Tetragonal Ba3Ge2 from first principles

This crystal was modelled from Ba3Sn2 (P43212) by replacing Sn by Ge.

Method
Structure relaxed by PBEsol in the program GPAW. Also run on that structure: the hybrid HSE06 (VASP) and mBJ+SOC (VASP). Relaxed separately: the machine-learned potential PET-OMAD-S.

Computing times, on virtual CPUs of a shared server
Method | k-points | One run
PBEsol (GPAW) | 4×4×1 | 2.7 min on 4 CPUs
mBJ+SOC (VASP) | 4×4×1 | not given
HSE06 (VASP) | 2×2×1 | not given
PET-OMAD-S | n/a | under 1 s on 1 CPU
One run is the wall time to compute the 20-atom cell from scratch, at fixed geometry with those k-points, plus any analysis of its bands, orbitals and charges, which differs between methods.

The HSE06 k-mesh misses a band edge, which was reached by a step of 0.29 eV along the PBEsol bands. In PBEsol, the conduction edge lies off the points of symmetry and was only roughly located, which at times puts the electron mass 10% or more off. In PBEsol, the valence edge lies off the points of symmetry and was only roughly located, which at times puts the hole mass 10% or more off.

Structure
data_Ba3Ge2
_symmetry_space_group_name_H-M 'P43212'
_symmetry_Int_Tables_number 96
_cell_length_a 6.249
_cell_length_b 6.249
_cell_length_c 17.03
_cell_angle_alpha 90
_cell_angle_beta 90
_cell_angle_gamma 90
loop_
_atom_site_label
_atom_site_fract_x
_atom_site_fract_y
_atom_site_fract_z
Ge1 0.3456 0.4173 0.2051
Ba1 0.4202 0.1512 0.3871
Ba2 0.3309 0.3309 0

Properties
Property | Method and value
Band gap (eV) | PBEsol gives 0.37, HSE06 gives 0.89, mBJ+SOC gives 0.69
Formation energy (eV/atom) | PBEsol gives −0.567, PET-OMAD-S gives −0.561
Volume per atom (Å³) | PBEsol gives 33.25, PET-OMAD-S gives 32.89
Bulk modulus (GPa) | PBEsol gives 32, PET-OMAD-S gives 30
Harmonic-mean electron mass (m_e) | PBEsol gives 0.662
Harmonic-mean hole mass (m_e) | PBEsol gives 0.93
Shear modulus (GPa) | PBEsol gives 17, PET-OMAD-S gives 16
Debye temperature from elasticity (K) | PBEsol gives 179, PET-OMAD-S gives 175
Highest TO phonon at Γ (cm⁻¹) | PBEsol gives 191, PET-OMAD-S gives 192

In PBEsol the gap is nearly direct; the valence edge is mainly Ge p and Ba d.

Stability
At 0 K, PBEsol finds no imaginary vibration at the zone centre.